Magnetic moments of Sr2NdMn3O9 (C2/c)

The starting structure is Materials Project mp-1218797.

VASP relaxed the atoms and the lattice in PBE+U, with PBE PAW potentials (O, Mn_pv, Sr_sv, Nd_3), a 520 eV cutoff, Gaussian smearing of 0.05 eV, U = 3.9 eV on Mn d and 5×5×2 k-points along the computed cell's own vectors. r2SCAN was run once at that geometry, with no U, from the same starting spins. The spins are collinear and spin–orbit coupling is left out, so no moment has an orbital part. An atom's moment is the part within a sphere round it, so the atoms' moments needn't add up to the cell's. In a test, such moments on V to Ni lay typically 0.2 to 0.4 μB from measured ordered moments. In a test, a search of spin orders like the one below ended with antiparallel spins for three in four known antiferromagnets, and with parallel ones for seven in eight ferromagnets.

Computing times, on virtual CPUs of a shared Intel Xeon server
Method | k-points | Work | Runs | Total CPU time
PBE+U (VASP) | 5×5×2 | 1 cell of 30 atoms, relaxed | 5 | 6.8 h
r2SCAN (VASP) | 5×5×2 | 1 cell of 30 atoms, fixed geometry | 1 | 2.1 h
A total includes any relaxation, mostly from another method's geometry, and further runs for band edges, spin states, other properties or references, whose cells and meshes can differ.

The relaxed crystal lies within 0.1 Å of the higher symmetry P-3c1. In a test of crystals so near a higher symmetry, about one in twenty had stopped over 1 meV per atom short of its minimum. The 4f electrons of Nd are frozen in the core, as in Nd³⁺, so no computed moment includes theirs. By Hund's rules the free ion has 3.27 μB, from spin and orbit together, and a crystal's field can lower that. In a metal, r2SCAN tends to overstate moments. The PBE+U formation energy is against the pure elements, each relaxed by the same method but with no U on Mn. It includes the fitted corrections of Wang et al. (2021) that the Materials Project uses: −0.687 eV for each O and −1.668 eV for each Mn. In a test on known compounds, such values lay typically 0.05 eV per atom from measured enthalpies, and over 0.18 in one case of ten. It doesn't show whether the crystal is stable against other compounds.

The crystal is monoclinic (C2/c). Its 30-atom cell in extended XYZ format, in Å:
30
Lattice="4.7931 -2.7586 0.0659 4.7931 2.7586 0.0659 -0.2268 0 13.3115" pbc="T T T"
O 6.842 1.203 3.399
O 3.599 1.199 12.161
O 5.239 -1.504 7.862
O 4.12 1.504 5.581
O 5.76 -1.199 1.283
O 2.518 -1.203 10.045
O 3.713 -1.199 5.505
O 5.352 1.504 1.206
O 6.728 -1.203 10.054
O 2.631 1.203 3.389
O 4.007 -1.504 12.237
O 5.647 1.199 7.938
O 6.265 -0.214 5.572
O 3.208 -0.214 1.216
O 4.623 2.437 10.05
O 4.736 -2.437 3.394
O 6.151 0.214 12.228
O 3.095 0.214 7.871
Mn 4.68 0 6.722
Mn 1.559 0.004 2.234
Mn 7.801 -0.004 11.209
Mn 7.914 0.004 4.553
Mn 4.793 0 0.066
Mn 1.446 -0.004 8.89
Sr 1.504 0.009 5.577
Sr 7.969 0.009 1.211
Sr 1.391 -0.009 12.232
Sr 7.855 -0.009 7.867
Nd 4.623 0 10.05
Nd 4.736 0 3.394

Spin moments in μB, without the 4f electrons of Nd, in the same order of atoms:
PBE+U: −0.07 −0.07 −0.07 −0.07 −0.07 −0.07 −0.07 −0.07 −0.07 −0.07 −0.07 −0.07 −0.07 −0.07 −0.07 −0.07 −0.07 −0.07 3.50 3.44 3.44 3.44 3.50 3.44 0.01 0.01 0.01 0.01 0.02 0.02
r2SCAN: 0.00 0.01 0.01 0.01 0.01 0.00 0.01 0.01 0.00 0.00 0.01 0.01 0.01 0.01 0.00 0.00 0.01 0.01 3.25 3.20 3.20 3.20 3.25 3.20 0.00 0.00 0.00 0.00 0.02 0.02

Property | Method and value
Net spin moment of the 30-atom cell, without the 4f electrons of Nd | PBE+U gives 20.00 μB, r2SCAN gives 20.00 μB
Formation energy | PBE+U gives −2.656 eV/atom
Volume | PBE+U gives 11.74 Å³ per atom

In PBE+U the state given has parallel spins, and no gap or one of under 0.1 eV. Its spins started with sizes of 5 μB on Mn. The crystal was first relaxed from a start with parallel spins, and two other patterns of signs were then tried at that geometry. The first state is the one given. The nearest other had antiparallel spins that cancel, and lay 56 meV per atom of Mn above it. An order that wasn't tried may lie lower. The relaxation kept the symmetry of the atoms and their starting spins. Any distortions of under 0.02 Å were then averaged out.